Relaxed structures: Pb4SnSe5

Biaxial strain was applied to Pb4SnSe5 in the (001) plane. Positive strain is tensile. The atoms and the rest of the lattice relaxed, so that the only stress is the imposed one.

Pb4SnSe5 (I4/mmm), relaxed in r2SCAN (VASP):
{"group": "I4/mmm", "cell": {"a": 4.349, "c": 30.747}, "sites": [["Pb", "4e", 0, 0, 0.1997], ["Pb", "4e", 0, 0, 0.4007], ["Se", "2b", 0, 0, 0.5], ["Se", "4e", 0, 0, 0.0981], ["Se", "4e", 0, 0, 0.2997], ["Sn", "2a", 0, 0, 0]]}

Pb4SnSe5 (I4/mmm), relaxed in LDA (SIESTA):
{"group": "I4/mmm", "cell": {"a": 4.284, "c": 30.295}, "sites": [["Pb", "4e", 0, 0, 0.1994], ["Pb", "4e", 0, 0, 0.4002], ["Se", "2b", 0, 0, 0.5], ["Se", "4e", 0, 0, 0.0981], ["Se", "4e", 0, 0, 0.2997], ["Sn", "2a", 0, 0, 0]]}

Pb4SnSe5 (I4/mmm), -0.8% biaxial strain in the (001) plane, relaxed in PBEsol (VASP):
{"group": "I4/mmm", "cell": {"a": 4.258, "c": 30.403}, "sites": [["Pb", "4e", 0, 0, 0.1994], ["Pb", "4e", 0, 0, 0.4001], ["Se", "2b", 0, 0, 0.5], ["Se", "4e", 0, 0, 0.0978], ["Se", "4e", 0, 0, 0.2996], ["Sn", "2a", 0, 0, 0]]}

Pb4SnSe5 (I4/mmm), -0.8% biaxial strain in the (001) plane, relaxed in LDA (SIESTA):
{"group": "I4/mmm", "cell": {"a": 4.249, "c": 30.33}, "sites": [["Pb", "4e", 0, 0, 0.1994], ["Pb", "4e", 0, 0, 0.4001], ["Se", "2b", 0, 0, 0.5], ["Se", "4e", 0, 0, 0.098], ["Se", "4e", 0, 0, 0.2996], ["Sn", "2a", 0, 0, 0]]}

Pb4SnSe5 (I4/mmm), +0.8% biaxial strain in the (001) plane, relaxed in PBEsol (VASP):
{"group": "I4/mmm", "cell": {"a": 4.327, "c": 30.325}, "sites": [["Pb", "4e", 0, 0, 0.1995], ["Pb", "4e", 0, 0, 0.4003], ["Se", "2b", 0, 0, 0.5], ["Se", "4e", 0, 0, 0.098], ["Se", "4e", 0, 0, 0.2997], ["Sn", "2a", 0, 0, 0]]}

Pb4SnSe5 (I4/mmm), +0.8% biaxial strain in the (001) plane, relaxed in LDA (SIESTA):
{"group": "I4/mmm", "cell": {"a": 4.318, "c": 30.265}, "sites": [["Pb", "4e", 0, 0, 0.1995], ["Pb", "4e", 0, 0, 0.4003], ["Se", "2b", 0, 0, 0.5], ["Se", "4e", 0, 0, 0.0983], ["Se", "4e", 0, 0, 0.2997], ["Sn", "2a", 0, 0, 0]]}

Pb4SnSe5 (I4/mmm), +1.6% biaxial strain in the (001) plane, relaxed in PBEsol (VASP):
{"group": "I4/mmm", "cell": {"a": 4.361, "c": 30.288}, "sites": [["Pb", "4e", 0, 0, 0.1995], ["Pb", "4e", 0, 0, 0.4004], ["Se", "2b", 0, 0, 0.5], ["Se", "4e", 0, 0, 0.0981], ["Se", "4e", 0, 0, 0.2997], ["Sn", "2a", 0, 0, 0]]}

Pb4SnSe5 (I4/mmm), +1.6% biaxial strain in the (001) plane, relaxed in r2SCAN (VASP):
{"group": "I4/mmm", "cell": {"a": 4.418, "c": 30.648}, "sites": [["Pb", "4e", 0, 0, 0.1997], ["Pb", "4e", 0, 0, 0.4007], ["Se", "2b", 0, 0, 0.5], ["Se", "4e", 0, 0, 0.0982], ["Se", "4e", 0, 0, 0.2998], ["Sn", "2a", 0, 0, 0]]}

Pb4SnSe5 (I4/mmm), +1.6% biaxial strain in the (001) plane, relaxed in LDA (SIESTA):
{"group": "I4/mmm", "cell": {"a": 4.352, "c": 30.233}, "sites": [["Pb", "4e", 0, 0, 0.1995], ["Pb", "4e", 0, 0, 0.4004], ["Se", "2b", 0, 0, 0.5], ["Se", "4e", 0, 0, 0.0983], ["Se", "4e", 0, 0, 0.2998], ["Sn", "2a", 0, 0, 0]]}

Pb4SnSe5 (I4/mmm), +1.6% biaxial strain in the (001) plane, other dimensions held, relaxed in PBEsol (VASP):
{"group": "I4/mmm", "cell": {"a": 4.361, "c": 30.364}, "sites": [["Pb", "4e", 0, 0, 0.1995], ["Pb", "4e", 0, 0, 0.4004], ["Se", "2b", 0, 0, 0.5], ["Se", "4e", 0, 0, 0.0981], ["Se", "4e", 0, 0, 0.2997], ["Sn", "2a", 0, 0, 0]]}

Pb4SnSe5 (I4/mmm), +1.6% biaxial strain in the (001) plane, other dimensions held, relaxed in LDA (SIESTA):
{"group": "I4/mmm", "cell": {"a": 4.352, "c": 30.295}, "sites": [["Pb", "4e", 0, 0, 0.1995], ["Pb", "4e", 0, 0, 0.4004], ["Se", "2b", 0, 0, 0.5], ["Se", "4e", 0, 0, 0.0983], ["Se", "4e", 0, 0, 0.2998], ["Sn", "2a", 0, 0, 0]]}
